Tetragonal InGa2Sn from first principles

The starting structure is a calculated one from the Alexandria database (agm005599972).

Method
Our DFT code relaxed the cell in PBEsol, with our DFT code's soft PAW datasets, plane waves to 420 eV, Gaussian smearing of 0.1 eV. A copy was also relaxed with r2SCAN (our DFT code).

Computing times, on virtual CPUs of a shared Intel Xeon server
Method | k-points | One run
PBEsol (our DFT code) | 8×8×5 | 38 s on 1 CPU
r2SCAN (our DFT code) | 8×8×5 | 53 s on 1 CPU
TM (VASP) | 8×8×5 | not given
HSE06 (our DFT code) | 8×8×5 | 73 s on 8 CPUs
One run is the wall time to compute the 8-atom cell from scratch, at fixed geometry with those k-points, plus any analysis of its bands, orbitals and charges, which differs between methods.

PBEsol: This metal's shear constants change too much with the k-mesh or smearing to give. The density of states is a broadened average over interpolated bands, and can be 20% or more from the value at the Fermi level itself.

Structure
The crystal is tetragonal (P4/nmm). Its primitive cell in extended XYZ format, in Å:
8
Lattice="4.9144 0 0 0 4.9144 0 0 0 7.3942" pbc="T T T"
Ga 0 0 3.697
Ga 2.457 2.457 3.697
Ga 0 2.457 5.329
Ga 2.457 0 2.065
In 0 0 0
In 2.457 2.457 0
Sn 0 2.457 2.085
Sn 2.457 0 5.309

Properties
Property | Method and value
Formation energy (eV/atom) | PBEsol gives 0.043, r2SCAN gives 0.169
Volume per atom (Å³) | PBEsol gives 22.32, r2SCAN gives 22.94
Density of states at E_F (states/eV per atom) | PBEsol gives 0.52, r2SCAN gives 0.51

It has no band gap in PBEsol. It has none in HSE06 either. With 10×10×7 k-points in place of 8×8×5, PBEsol gives a density of states at E_F of 0.46 states/eV per atom. The machine-learned potential MACE-MPA-0 has no result, as it relaxes the parent to another structure.

Stability
In PBEsol it is unstable against its elements.